Relaxed structures: Ca3Cu2

In Ca3Cu2, one Cu atom in 12 was replaced by Zn or Pt. All runs used one cell of 30 atoms, in which the atoms and the lattice relaxed.

Ca3Cu2 (P4/mbm), relaxed in HSE12:
{"group": "P4/mbm", "cell": {"a": 7.895, "c": 4.444}, "sites": [["Ca", "2a", 0, 0, 0], ["Ca", "4h", 0.1668, 0.6668, 0.5], ["Cu", "4g", 0.1135, 0.3865, 0]]}

Zn substituting for Cu in Ca3Cu2 (P4/mbm), 1 in 12, relaxed in r2SCAN:
{"group": "Amm2", "cell": {"a": 13.08, "b": 10.999, "c": 10.996}, "sites": [["Ca", "2b", 0.5, 0, 0.3324], ["Ca", "2b", 0.5, 0, 0.6677], ["Ca", "4c", 0.1684, 0, 0.666], ["Ca", "4c", 0.1686, 0, 0.3324], ["Ca", "4d", 0, 0.2468, 0.2486], ["Ca", "4e", 0.5, 0.1671, 0.0004], ["Ca", "8f", 0.1697, 0.1697, 0.0009], ["Ca", "8f", 0.3343, 0.2495, 0.7505], ["Cu", "2a", 0, 0, 0.1115], ["Cu", "4c", 0.3338, 0, 0.889], ["Cu", "4c", 0.3344, 0, 0.112], ["Cu", "4d", 0, 0.1104, 0.4996], ["Cu", "8f", 0.3343, 0.1113, 0.5], ["Zn", "2a", 0, 0, 0.8869]]}

Zn substituting for Cu in Ca3Cu2 (P4/mbm), 1 in 12, relaxed in PBEsol:
{"group": "Amm2", "cell": {"a": 12.798, "b": 10.886, "c": 10.889}, "sites": [["Ca", "2b", 0.5, 0, 0.3323], ["Ca", "2b", 0.5, 0, 0.6677], ["Ca", "4c", 0.1686, 0, 0.3325], ["Ca", "4c", 0.1687, 0, 0.6653], ["Ca", "4d", 0, 0.2468, 0.2485], ["Ca", "4e", 0.5, 0.167, 0.0004], ["Ca", "8f", 0.1699, 0.1697, 0.0011], ["Ca", "8f", 0.3343, 0.2495, 0.7506], ["Cu", "2a", 0, 0, 0.1132], ["Cu", "4c", 0.3335, 0, 0.8872], ["Cu", "4c", 0.3342, 0, 0.1137], ["Cu", "4d", 0, 0.1123, 0.4997], ["Cu", "8f", 0.3346, 0.1131, 0.4999], ["Zn", "2a", 0, 0, 0.8852]]}

Zn substituting for Cu in Ca3Cu2 (P4/mbm), 1 in 12, relaxed in HSE06:
{"group": "Amm2", "cell": {"a": 13.236, "b": 11.198, "c": 11.199}, "sites": [["Ca", "2b", 0.5, 0, 0.3334], ["Ca", "2b", 0.5, 0, 0.667], ["Ca", "4c", 0.168, 0, 0.666], ["Ca", "4c", 0.1684, 0, 0.3332], ["Ca", "4d", 0, 0.2472, 0.2488], ["Ca", "4e", 0.5, 0.1665, 0.0003], ["Ca", "8f", 0.1694, 0.169, 0.0006], ["Ca", "8f", 0.3342, 0.2496, 0.7503], ["Cu", "2a", 0, 0, 0.1128], ["Cu", "4c", 0.3336, 0, 0.8865], ["Cu", "4c", 0.3343, 0, 0.1144], ["Cu", "4d", 0, 0.1129, 0.4998], ["Cu", "8f", 0.3342, 0.1136, 0.5001], ["Zn", "2a", 0, 0, 0.8852]]}

Zn substituting for Cu in Ca3Cu2 (P4/mbm), 1 in 12, relaxed in HSE12:
{"group": "Amm2", "cell": {"a": 13.326, "b": 11.208, "c": 11.204}, "sites": [["Ca", "2b", 0.5, 0, 0.3337], ["Ca", "2b", 0.5, 0, 0.6669], ["Ca", "4c", 0.1679, 0, 0.6662], ["Ca", "4c", 0.1685, 0, 0.3334], ["Ca", "4d", 0, 0.2471, 0.2488], ["Ca", "4e", 0.5, 0.1664, 0.0002], ["Ca", "8f", 0.1692, 0.1688, 0.0004], ["Ca", "8f", 0.3343, 0.2496, 0.7502], ["Cu", "2a", 0, 0, 0.1127], ["Cu", "4c", 0.3337, 0, 0.8863], ["Cu", "4c", 0.3344, 0, 0.1146], ["Cu", "4d", 0, 0.1129, 0.4997], ["Cu", "8f", 0.3341, 0.1138, 0.5002], ["Zn", "2a", 0, 0, 0.8853]]}

Pt substituting for Cu in Ca3Cu2 (P4/mbm), 1 in 12, relaxed in r2SCAN:
{"group": "Amm2", "cell": {"a": 13.105, "b": 10.938, "c": 10.89}, "sites": [["Ca", "2b", 0.5, 0, 0.3327], ["Ca", "2b", 0.5, 0, 0.6672], ["Ca", "4c", 0.163, 0, 0.6723], ["Ca", "4c", 0.1654, 0, 0.3337], ["Ca", "4d", 0, 0.2461, 0.7526], ["Ca", "4e", 0.5, 0.168, 0.9992], ["Ca", "8f", 0.1633, 0.1642, 0.9981], ["Ca", "8f", 0.3325, 0.2493, 0.2489], ["Cu", "2a", 0, 0, 0.1173], ["Cu", "4c", 0.3331, 0, 0.111], ["Cu", "4c", 0.3345, 0, 0.8877], ["Cu", "4d", 0, 0.1118, 0.5001], ["Cu", "8f", 0.3323, 0.1116, 0.5001], ["Pt", "2a", 0, 0, 0.8812]]}

Pt substituting for Cu in Ca3Cu2 (P4/mbm), 1 in 12, relaxed in PBEsol:
{"group": "Amm2", "cell": {"a": 12.861, "b": 10.818, "c": 10.773}, "sites": [["Ca", "2b", 0.5, 0, 0.3328], ["Ca", "2b", 0.5, 0, 0.6671], ["Ca", "4c", 0.1633, 0, 0.6719], ["Ca", "4c", 0.1656, 0, 0.3335], ["Ca", "4d", 0, 0.2465, 0.7522], ["Ca", "4e", 0.5, 0.1679, 0.9994], ["Ca", "8f", 0.1635, 0.1644, 0.9981], ["Ca", "8f", 0.3327, 0.2494, 0.2491], ["Cu", "2a", 0, 0, 0.1189], ["Cu", "4c", 0.3332, 0, 0.113], ["Cu", "4c", 0.3346, 0, 0.886], ["Cu", "4d", 0, 0.1134, 0.4999], ["Cu", "8f", 0.3323, 0.1134, 0.5001], ["Pt", "2a", 0, 0, 0.88]]}

Pt substituting for Cu in Ca3Cu2 (P4/mbm), 1 in 12, relaxed in HSE06:
{"group": "Amm2", "cell": {"a": 13.263, "b": 11.141, "c": 11.052}, "sites": [["Ca", "2b", 0.5, 0, 0.3333], ["Ca", "2b", 0.5, 0, 0.6667], ["Ca", "4c", 0.1618, 0, 0.6733], ["Ca", "4c", 0.1649, 0, 0.3346], ["Ca", "4d", 0, 0.2447, 0.7531], ["Ca", "4e", 0.5, 0.1675, 0.999], ["Ca", "8f", 0.162, 0.1627, 0.9975], ["Ca", "8f", 0.3321, 0.2493, 0.2487], ["Cu", "2a", 0, 0, 0.1174], ["Cu", "4c", 0.3329, 0, 0.1133], ["Cu", "4c", 0.3345, 0, 0.8852], ["Cu", "4d", 0, 0.1142, 0.5], ["Cu", "8f", 0.3318, 0.1139, 0.5002], ["Pt", "2a", 0, 0, 0.8797]]}

Pt substituting for Cu in Ca3Cu2 (P4/mbm), 1 in 12, relaxed in HSE12:
{"group": "Amm2", "cell": {"a": 13.343, "b": 11.169, "c": 11.041}, "sites": [["Ca", "2b", 0.5, 0, 0.3332], ["Ca", "2b", 0.5, 0, 0.6668], ["Ca", "4c", 0.1615, 0, 0.6736], ["Ca", "4c", 0.1648, 0, 0.3347], ["Ca", "4d", 0, 0.2443, 0.7532], ["Ca", "4e", 0.5, 0.1674, 0.9989], ["Ca", "8f", 0.1617, 0.1625, 0.9975], ["Ca", "8f", 0.3319, 0.2493, 0.2487], ["Cu", "2a", 0, 0, 0.1172], ["Cu", "4c", 0.3328, 0, 0.113], ["Cu", "4c", 0.3344, 0, 0.8853], ["Cu", "4d", 0, 0.1141, 0.5], ["Cu", "8f", 0.3317, 0.1138, 0.5002], ["Pt", "2a", 0, 0, 0.8797]]}
